Relaxed structures from a DFT study of interstitial Li in CaF2 (Fm-3m)

They can include metastable forms and reference structures, such as a clean host or a free molecule. Learned potentials proposed many of the starting structures, and made any amorphous part.

A periodic cell (Ca39F78Li, charge -1), relaxed in r2SCAN:
118
Lattice="-8.1575 5.4383 8.1575 -8.1575 -8.1575 5.4383 8.1575 5.4383 8.1575" pbc="T T T"
F -1.327 -1.386 1.351
Ca -2.681 -0.026 2.677
F -4.017 -1.372 4.049
F -4.006 1.361 4.018
F -4.093 -4.07 4.132
F -1.328 -1.361 4.085
F -1.326 1.321 4.076
F 1.37 1.37 4.079
Ca -5.307 0.027 5.318
Ca -2.684 2.704 5.433
Ca 2.733 2.746 5.423
Ca -5.443 -5.413 5.462
Ca -2.698 -2.731 5.46
Ca 0.039 0.007 5.459
F -6.144 1.936 6.239
F -6.787 -6.764 6.812
F -4.103 -4.053 6.827
F -6.806 -3.94 6.8
F -4.067 -1.363 6.771
F -1.349 -1.353 6.8
F -3.887 1.328 6.838
F -1.275 1.356 6.807
F 1.393 1.356 6.807
F -4.004 4.13 6.785
F -1.347 4.052 6.842
F 1.377 4.058 6.832
F 4.091 4.098 6.796
F -6.795 4.23 6.86
F -6.717 -0.883 6.984
Li -7.041 0.928 7.272
Ca -5.303 2.867 8.15
Ca -8.162 -5.439 8.156
Ca -5.457 -2.646 8.168
Ca -2.675 0.002 8.171
Ca 0.037 2.695 8.184
Ca 2.752 5.42 8.158
Ca 8.15 5.438 8.16
Ca -8.639 -0.261 8.421
F -6.735 1.227 9.093
F -9.502 -4.155 9.511
F -6.802 -4.076 9.511
F -4.096 -4.022 9.506
F -4.099 -1.32 9.493
F -1.364 -1.349 9.524
F -4.07 1.414 9.533
F -1.355 1.371 9.53
F 1.372 1.358 9.52
F -4.019 4.148 9.538
F -1.335 4.079 9.524
F 4.105 4.074 9.508
F -6.906 -1.416 9.58
F -6.729 4.071 9.565
F 1.367 4.086 9.557
F -9.707 -1.634 9.787
F -9.46 1.341 9.793
Ca -5.455 -0.006 10.817
Ca -2.723 -2.717 10.888
Ca -10.965 -0.013 10.894
Ca 0.015 0.001 10.862
Ca -2.708 2.747 10.898
Ca 2.722 2.738 10.886
Ca -8.146 2.767 10.887
Ca -5.392 5.473 10.918
Ca -0.017 5.45 10.894
Ca -8.154 -2.796 10.96
F -6.799 1.358 12.097
F 1.381 6.754 12.08
F -6.784 -1.363 12.232
F -4.091 -1.345 12.201
F -1.36 -1.338 12.235
F -4.086 1.346 12.214
F -1.364 1.364 12.223
F 1.356 1.363 12.235
F -6.779 4.093 12.247
F -4.061 4.081 12.227
F -4.064 6.82 12.236
F -1.376 6.84 12.205
F -12.26 -1.351 12.287
F -9.504 -1.353 12.304
F -9.52 1.365 12.325
F -1.348 4.084 12.255
F 1.402 4.057 12.31
Ca -5.439 2.707 13.55
Ca -0.019 2.693 13.546
Ca 0.002 8.212 13.546
Ca -10.842 -2.678 13.618
Ca -8.155 -0.001 13.59
Ca -2.728 -0.016 13.581
Ca -2.614 5.457 13.775
F -6.79 -1.363 14.896
F -4.064 -1.379 14.934
F -1.347 -1.389 14.949
F -4.096 1.32 14.928
F -1.373 1.26 14.938
F -6.802 1.368 14.893
F -4.14 3.968 14.886
F -4.127 6.89 14.869
F -1.37 9.572 14.926
F -12.23 -1.324 14.961
F -9.511 -1.343 14.976
F -9.51 1.364 14.982
F -1.299 3.801 14.982
F -6.783 4.079 14.952
Ca -10.882 0.018 16.335
Ca -5.439 -0.012 16.283
Ca -8.141 2.744 16.302
Ca -2.81 2.691 16.332
Ca -5.3 5.447 16.301
F -2.672 5.495 16.259
Ca -2.613 7.984 16.299
F -6.776 1.389 17.614
F -4.094 1.313 17.683
F -9.531 1.411 17.652
F -4.192 4.011 17.74
F -6.823 4.095 17.671
F -4.138 6.854 17.78
Ca -5.47 2.711 19.05
F -6.806 4.141 20.408

A periodic cell (Ca20F40Li, charge -1), relaxed in r2SCAN:
61
Lattice="-2.7192 5.4383 8.1575 8.1575 5.4383 2.7192 -8.1575 5.4383 -2.7192" pbc="T T T"
F -4.165 6.759 -1.368
F -6.824 6.896 -1.433
F -4.086 4.099 -1.312
Ca -2.763 8.2 -0.197
Ca -5.515 5.592 -0.11
Ca -2.785 2.678 0.007
Ca -0.018 5.409 0.026
F 1.391 9.513 1.175
F -4.082 6.778 1.299
F -1.429 6.811 1.314
F -6.778 7.022 1.345
F -1.395 9.526 1.279
F -1.518 4.082 1.354
F 1.302 4.124 1.392
F 3.947 4.221 1.412
F 1.293 6.805 1.384
F 4.048 6.834 1.391
F -4.077 9.5 1.354
Ca -0.15 8.181 2.58
Ca -0.016 2.768 2.704
Ca -2.749 5.488 2.684
Ca -5.436 8.166 2.731
Ca -2.665 10.807 2.712
Ca 2.7 5.532 2.752
F 0.735 10.122 3.437
F -1.291 4.105 4.048
F -1.332 6.774 4.016
F 1.494 7.283 4.036
F 3.614 9.386 4.041
F -9.491 9.533 4.021
F -1.347 12.297 4.041
F 1.375 4.279 4.098
F -4.067 6.772 4.065
F 6.795 6.81 4.067
F -1.525 9.444 4.097
F -6.81 9.459 4.092
F -4.141 9.453 4.1
F 4.121 6.755 4.203
Li 1.791 9.092 4.32
F -3.85 11.979 4.264
Ca -0.045 5.441 5.433
Ca -0.076 10.957 5.436
Ca -2.756 8.139 5.464
Ca -5.44 10.843 5.516
Ca -2.714 13.596 5.508
Ca 2.959 7.916 5.927
F 4.336 9.507 6.736
F 1.364 6.562 6.754
F -4.126 6.797 6.786
F -1.363 6.813 6.759
F -4.113 9.472 6.84
F -1.427 9.552 6.82
F 1.342 12.247 6.82
F -1.386 12.261 6.842
F -4.04 12.169 6.882
Ca 0.15 8.226 8.015
Ca 2.704 10.72 8.048
Ca -2.703 5.497 8.138
F 2.648 8.271 8.105
Ca 0.017 13.588 8.147
F 4.187 9.599 9.555

A periodic cell (Ca39F78Li, charge -1), relaxed in r2SCAN:
118
Lattice="-8.1575 5.4383 8.1575 -8.1575 -8.1575 5.4383 8.1575 5.4383 8.1575" pbc="T T T"
F -1.387 -1.321 1.334
Ca -2.694 -0.01 2.759
F -4.073 -4.076 4.086
F -4.084 -1.378 4.09
F -1.382 -1.331 4.119
F -4.067 1.363 4.096
F -1.337 1.379 4.093
F 1.364 1.436 4.086
Ca -8.142 -8.136 5.437
Ca -5.425 -5.422 5.445
Ca -5.429 0.011 5.387
Ca -2.729 2.722 5.411
Ca 2.726 2.728 5.446
Ca -2.711 -2.724 5.454
Ca 0 0.003 5.459
F -6.759 1.337 6.609
F -4.054 4.146 6.738
F -6.788 -6.717 6.805
F -6.763 -4.034 6.818
F -4.086 -4.047 6.813
F -6.829 -1.353 6.798
F -4.103 -1.326 6.815
F -1.408 -1.331 6.828
F 1.352 1.34 6.799
F -4.067 1.409 6.804
F -1.38 1.361 6.814
F 1.338 3.985 6.806
F 4.07 4.01 6.8
F -1.374 4.075 6.795
Ca -8.278 0.035 8.027
Ca -5.447 2.87 8.024
Ca -8.13 -5.402 8.165
Ca -5.418 -2.646 8.178
Ca -2.787 0.002 8.179
Ca -0.014 2.697 8.154
Ca 2.733 5.411 8.246
F -7.35 1.937 8.876
F -6.619 -0.893 9.447
F -9.514 -4.083 9.516
F -4.068 -4.087 9.511
F -6.786 -3.928 9.529
F -9.447 -1.378 9.477
F -1.352 -1.347 9.527
F -4.502 1.224 9.461
F -9.677 1.32 9.496
F 1.295 1.339 9.512
F -1.493 1.359 9.521
F 1.355 4.02 9.533
F 4.088 4.041 9.549
F -4.036 4.057 9.462
F -1.347 4.079 9.493
F -6.736 4.255 9.493
F -4.009 -1.419 9.634
Li -6.321 0.92 9.765
Ca -2.632 -2.802 10.884
Ca -8.204 -2.738 10.89
Ca -10.864 0.011 10.893
Ca 0.001 -0.001 10.89
Ca 2.714 2.694 10.878
Ca -8.2 2.779 10.878
Ca -2.71 2.765 10.87
Ca -0.02 5.429 10.867
Ca -5.443 5.452 10.888
Ca -5.172 -0.255 11.365
F -6.772 -1.632 12.177
F -9.498 -1.353 12.22
F -1.284 -1.351 12.245
F -12.225 -1.344 12.232
F -3.795 1.344 12.189
F -1.263 1.371 12.241
F 1.392 1.359 12.246
F -4.097 4.069 12.203
F -1.376 4.079 12.224
F 1.356 4.077 12.232
F -6.834 4.162 12.245
F -4.081 6.808 12.223
F -1.37 6.785 12.207
F 1.368 6.803 12.152
F -9.559 1.396 12.256
F -3.807 -1.629 12.428
Ca -7.983 0.019 13.495
Ca -5.457 2.551 13.49
Ca 0.026 8.147 13.538
Ca -10.853 -2.683 13.584
F -5.488 0.067 13.553
Ca 0.018 2.717 13.587
Ca -2.771 5.429 13.562
Ca -2.696 -0.016 13.689
F -12.232 -1.361 14.946
F -9.527 -1.356 14.935
F -9.532 1.366 14.942
F -6.812 4.083 14.942
F -4.095 4.075 14.932
F -1.397 4.08 14.897
F -4.092 6.777 14.943
F -1.409 6.812 14.879
F 1.349 9.571 14.879
F -6.866 -1.473 14.982
F -1.31 -1.347 14.993
F -6.889 1.448 15.005
F -3.967 1.423 15.007
F -1.305 1.376 14.974
F -1.325 9.487 14.954
F -4.008 -1.434 15.072
Ca -5.451 0.012 16.16
Ca -10.858 0.005 16.281
Ca -8.177 2.746 16.301
Ca -2.709 2.74 16.313
Ca -5.447 5.417 16.282
Ca -2.735 8.149 16.312
F -6.782 1.369 17.644
F -9.495 1.34 17.651
F -4.08 1.362 17.654
F -6.793 4.088 17.668
F -4.044 4.09 17.662
F -4.157 6.78 17.67
Ca -5.429 2.745 18.982
F -6.758 4.097 20.387

A periodic cell (Ca20F40Li, charge +1), relaxed in HSE06:
61
Lattice="-2.7192 5.4383 8.1575 8.1575 5.4383 2.7192 -8.1575 5.4383 -2.7192" pbc="T T T"
F -6.79 6.802 -1.36
F -4.077 6.81 -1.358
Ca -2.722 2.732 -0.004
Ca -5.441 5.464 0.006
Ca -2.722 8.171 -0.003
F -4.077 4.096 1.349
F -1.359 4.099 1.361
F 1.367 4.1 1.363
F 4.08 4.097 1.362
F -4.081 6.803 1.36
F -1.367 6.81 1.352
F 1.345 6.803 1.354
F 4.071 6.804 1.359
F -6.861 6.879 1.424
F -4.083 9.536 1.361
F -1.368 9.535 1.351
F 1.345 9.538 1.352
Ca 0.004 2.729 2.595
Ca -2.709 5.441 2.715
Ca 2.716 5.44 2.73
Li -8.154 8.234 2.713
Ca -5.32 8.167 2.723
Ca -0.024 8.175 2.696
Ca -2.712 10.903 2.716
F -9.461 9.474 4.008
F -6.882 9.46 4.003
F -1.285 4.024 4.147
F 1.292 4.03 4.146
F -4.082 6.803 4.086
F -1.376 6.815 4.073
F 1.358 6.818 4.063
F 4.08 6.809 4.072
F 6.798 6.804 4.073
F -4.092 9.54 4.089
F -1.378 9.53 4.075
F 1.358 9.533 4.062
F -4.08 12.242 4.066
F -1.301 12.311 4.13
Ca -0.005 5.588 5.436
Ca 2.737 8.174 5.416
Ca -0.003 10.781 5.436
Ca -5.454 10.879 5.437
Ca -2.841 13.607 5.429
Ca -2.744 8.175 5.456
F -1.3 12.32 6.728
F 1.297 12.308 6.74
F -4.087 6.809 6.798
F -1.365 6.821 6.808
F 1.369 6.813 6.798
F -6.805 9.537 6.79
F -4.087 9.535 6.802
F -1.364 9.536 6.809
F 1.371 9.528 6.796
F 4.085 9.539 6.783
F -4.081 12.242 6.792
Ca -2.723 5.441 8.14
Ca -2.723 10.903 8.145
Ca 0.016 8.175 8.176
Ca 2.705 10.903 8.155
Ca -0.011 13.606 8.274
F 4.076 9.536 9.51

A periodic cell (Ca20F40Li, charge -1), relaxed in HSE06:
61
Lattice="-2.7192 5.4383 8.1575 8.1575 5.4383 2.7192 -8.1575 5.4383 -2.7192" pbc="T T T"
F -4.154 6.772 -1.365
F -6.824 6.885 -1.439
F -4.081 4.104 -1.321
Ca -2.764 8.204 -0.191
Ca -5.508 5.592 -0.111
Ca -2.796 2.68 0
Ca -0.022 5.412 0.029
F 1.388 9.508 1.17
F -1.547 4.085 1.345
F -4.074 6.762 1.307
F -1.422 6.818 1.326
F -6.762 7.055 1.335
F -1.394 9.531 1.289
F 1.279 4.132 1.4
F 3.939 4.223 1.409
F 1.289 6.81 1.38
F 4.025 6.846 1.398
F -4.073 9.486 1.354
Ca -0.146 8.184 2.585
Ca -0.012 2.763 2.693
Ca -2.732 5.495 2.688
Ca 2.698 5.538 2.744
Ca -5.432 8.166 2.739
Ca -2.666 10.803 2.711
F 0.763 10.109 3.442
F -1.266 4.097 4.04
F -1.323 6.775 4.022
F 1.486 7.307 4.018
F 3.584 9.39 4.036
F -9.498 9.533 4.006
F -1.333 12.286 4.045
F 1.401 4.327 4.111
F -4.069 6.756 4.067
F 6.793 6.816 4.06
F -6.817 9.44 4.1
F -4.152 9.44 4.109
F -1.534 9.434 4.092
F 4.117 6.744 4.203
F -3.852 11.976 4.249
Li 1.775 9.1 4.344
Ca -0.047 5.432 5.433
Ca -0.079 10.954 5.447
Ca -2.763 8.138 5.47
Ca -5.439 10.841 5.511
Ca -2.72 13.589 5.51
Ca 2.966 7.914 5.922
F 1.373 6.543 6.737
F 4.362 9.497 6.718
F -4.131 6.802 6.792
F -1.355 6.822 6.76
F -4.113 9.475 6.84
F -1.429 9.552 6.835
F 1.342 12.235 6.829
F -1.384 12.265 6.842
F -4.053 12.169 6.902
Ca 0.161 8.218 8.011
Ca 2.705 10.706 8.035
Ca -2.705 5.499 8.135
F 2.65 8.285 8.096
Ca 0.015 13.59 8.145
F 4.177 9.598 9.565

A periodic cell (Ca20F40Li, net moment 1 μB), relaxed in HSE06:
61
Lattice="-2.7192 5.4383 8.1575 8.1575 5.4383 2.7192 -8.1575 5.4383 -2.7192" pbc="T T T"
F -6.781 6.793 -1.351
Ca -2.719 2.717 -0.003
Ca -5.423 5.478 -0.023
Ca -0.015 5.477 0.017
Ca -2.719 8.156 -0.003
Ca -0.015 10.833 0.016
F -4.074 4.074 1.336
F 1.343 6.793 1.345
F 1.344 9.517 1.346
F -1.357 4.08 1.364
F 1.375 4.079 1.367
F -4.084 6.793 1.36
F -1.38 6.8 1.351
F -6.855 6.871 1.43
F -4.083 9.517 1.36
F -1.379 9.512 1.352
Ca 0.022 2.716 2.609
Ca -2.738 5.396 2.701
Ca 2.734 5.395 2.698
Li -8.158 8.186 2.716
Ca -5.331 8.155 2.739
Ca -2.738 10.917 2.701
Ca -0.024 8.157 2.807
F -1.452 6.718 4.002
F 1.434 6.721 3.982
F -9.462 9.446 4.005
F -6.874 9.442 4.016
F -1.452 9.594 4.004
F 1.431 9.597 3.984
F -1.282 4.003 4.137
F 1.305 4.008 4.147
F -4.088 6.794 4.091
F 4.084 6.8 4.057
F 6.802 6.793 4.079
F -4.091 9.518 4.093
F -4.07 12.232 4.06
F -1.292 12.304 4.127
Ca 0 5.669 5.436
Ca 2.629 8.158 5.411
Ca 0 10.659 5.435
Ca -2.826 13.593 5.413
Ca -2.629 8.157 5.46
Ca -5.419 10.834 5.451
F -1.303 12.309 6.722
F 1.292 12.304 6.744
F -4.084 6.799 6.814
F -6.801 9.518 6.788
F -4.083 9.512 6.816
F 4.092 9.518 6.778
F -6.778 12.238 6.8
F -4.073 12.231 6.792
F -1.433 6.72 6.888
F 1.452 6.718 6.869
F -1.431 9.596 6.886
F 1.452 9.594 6.867
Ca 0.025 8.158 8.064
Ca 2.738 10.917 8.169
Ca -0.022 13.592 8.261
F 1.379 9.512 9.519
F 4.083 9.517 9.511
F 1.356 12.232 9.511

A periodic cell (Ca20F40Li, charge +1), relaxed in DD-RSH-CAM:
61
Lattice="-2.7192 5.4383 8.1575 8.1575 5.4383 2.7192 -8.1575 5.4383 -2.7192" pbc="T T T"
F -6.792 6.805 -1.357
F -4.076 6.81 -1.359
Ca -2.722 2.732 -0.004
Ca -5.44 5.464 0.004
Ca -2.722 8.172 -0.003
F -4.077 4.096 1.349
F 1.347 9.535 1.349
F -1.359 4.097 1.364
F 1.366 4.098 1.365
F 4.081 4.097 1.361
F -4.084 6.805 1.361
F -1.368 6.81 1.352
F 1.347 6.805 1.351
F 4.07 6.807 1.357
F -6.867 6.884 1.43
F -4.085 9.534 1.362
F -1.368 9.535 1.352
Ca 0.003 2.729 2.599
Ca -2.711 5.442 2.714
Ca 2.717 5.441 2.728
Li -8.154 8.235 2.713
Ca -5.324 8.168 2.722
Ca -0.024 8.175 2.696
Ca -2.714 10.903 2.716
F -9.455 9.468 4.003
F -6.889 9.453 3.996
F -4.084 6.806 4.084
F -1.374 6.813 4.075
F 1.356 6.816 4.065
F 4.079 6.809 4.072
F 6.799 6.806 4.075
F -4.094 9.537 4.087
F -1.376 9.532 4.077
F 1.357 9.535 4.064
F -4.078 12.245 4.069
F -1.295 12.316 4.135
F -1.278 4.018 4.154
F 1.286 4.024 4.152
Ca -0.005 5.585 5.436
Ca 2.738 8.174 5.416
Ca -0.003 10.784 5.436
Ca -5.452 10.881 5.438
Ca -2.837 13.607 5.43
Ca -2.744 8.175 5.456
F -1.294 12.326 6.722
F 1.292 12.313 6.734
F -4.086 6.809 6.798
F -1.363 6.82 6.806
F 1.367 6.811 6.797
F -6.805 9.535 6.787
F -4.087 9.535 6.803
F -1.363 9.537 6.808
F 1.369 9.53 6.795
F 4.087 9.537 6.784
F -4.078 12.244 6.791
Ca -2.723 5.442 8.142
Ca -2.724 10.902 8.147
Ca 0.016 8.175 8.176
Ca 2.707 10.903 8.155
Ca -0.01 13.606 8.27
F 4.078 9.534 9.509

A periodic cell (Ca20F40Li, charge -1), relaxed in DD-RSH-CAM:
61
Lattice="-2.7192 5.4383 8.1575 8.1575 5.4383 2.7192 -8.1575 5.4383 -2.7192" pbc="T T T"
F -4.159 6.775 -1.366
F -6.821 6.887 -1.438
F -4.084 4.108 -1.327
Ca -2.766 8.201 -0.196
Ca -5.509 5.591 -0.109
Ca -2.797 2.684 0.004
Ca -0.026 5.412 0.024
F 1.385 9.52 1.161
F -4.072 6.75 1.31
F -1.417 6.814 1.329
F -6.771 7.057 1.326
F -1.39 9.533 1.284
F -1.549 4.09 1.353
F 1.267 4.136 1.414
F 3.942 4.218 1.409
F 1.287 6.805 1.364
F 4.025 6.851 1.409
F -4.068 9.481 1.358
Ca -0.138 8.192 2.581
Ca -0.02 2.755 2.692
Ca -2.724 5.507 2.705
Ca 2.697 5.54 2.746
Ca -5.433 8.163 2.736
Ca -2.667 10.796 2.703
F 0.78 10.098 3.454
F -1.257 4.101 4.039
F -1.315 6.775 4.027
F 1.506 7.325 3.998
F 3.566 9.368 4.016
F -9.511 9.531 4.005
F -1.341 12.283 4.048
F 1.399 4.334 4.124
F -4.064 6.757 4.08
F 6.794 6.818 4.06
F -6.823 9.446 4.097
F -4.152 9.438 4.114
F -1.53 9.443 4.083
F 4.126 6.738 4.212
F -3.852 11.973 4.25
Li 1.781 9.093 4.328
Ca -0.049 5.428 5.45
Ca -0.086 10.96 5.439
Ca -2.752 8.147 5.47
Ca -5.44 10.839 5.512
Ca -2.733 13.59 5.513
Ca 2.971 7.911 5.919
F 1.387 6.546 6.743
F 4.368 9.487 6.717
F -4.127 6.803 6.79
F -1.355 6.817 6.767
F -4.125 9.472 6.838
F -1.455 9.55 6.834
F -1.388 12.264 6.824
F 1.343 12.258 6.825
F -4.053 12.168 6.896
Ca 0.158 8.209 8.022
Ca 2.713 10.701 8.044
Ca -2.707 5.5 8.139
F 2.666 8.278 8.093
Ca 0.009 13.59 8.146
F 4.173 9.602 9.564

A periodic cell (Ca20F40Li, net moment 1 μB), relaxed in DD-RSH-CAM:
61
Lattice="-2.7192 5.4383 8.1575 8.1575 5.4383 2.7192 -8.1575 5.4383 -2.7192" pbc="T T T"
F -4.057 6.798 -1.353
F -6.784 6.794 -1.345
Ca -2.719 2.717 -0.003
Ca -5.422 5.476 -0.025
Ca -0.016 5.476 0.019
Ca -2.719 8.156 -0.003
Ca -0.016 10.834 0.017
F -4.069 4.076 1.335
F -1.381 6.798 1.347
F 1.346 6.793 1.339
F -1.38 9.514 1.347
F 1.346 9.516 1.34
F -1.356 4.078 1.366
F 1.373 4.078 1.374
F 4.099 4.076 1.366
F -4.087 6.794 1.36
F -6.861 6.879 1.436
F -4.086 9.516 1.36
Ca 0.021 2.715 2.614
Ca -2.74 5.397 2.7
Ca 2.735 5.396 2.696
Li -8.158 8.186 2.716
Ca -5.336 8.154 2.737
Ca -2.74 10.916 2.701
Ca -0.024 8.158 2.804
F -1.456 6.709 3.997
F 1.438 6.713 3.979
F -9.456 9.437 3.999
F -6.88 9.433 4.009
F -1.456 9.602 3.999
F 1.436 9.605 3.98
F -1.276 3.994 4.143
F -4.094 6.794 4.089
F 4.088 6.798 4.056
F 6.802 6.795 4.081
F -4.098 9.518 4.09
F -4.063 12.233 4.063
F -1.287 12.312 4.132
F 1.299 3.999 4.153
Ca 0 5.667 5.436
Ca 2.632 8.158 5.411
Ca 0 10.661 5.435
Ca -2.822 13.592 5.414
Ca -2.632 8.157 5.46
Ca -5.417 10.835 5.452
F -1.297 12.318 6.716
F 1.287 12.313 6.738
F -4.088 6.798 6.815
F -6.801 9.516 6.786
F -4.088 9.514 6.817
F 4.098 9.518 6.781
F -4.071 12.233 6.792
F -1.438 6.712 6.892
F 1.456 6.71 6.874
F -1.436 9.604 6.891
F 1.456 9.602 6.872
Ca 0.025 8.158 8.067
Ca 2.74 10.916 8.17
Ca -0.021 13.592 8.257
F 4.086 9.515 9.51
F 1.356 12.233 9.509
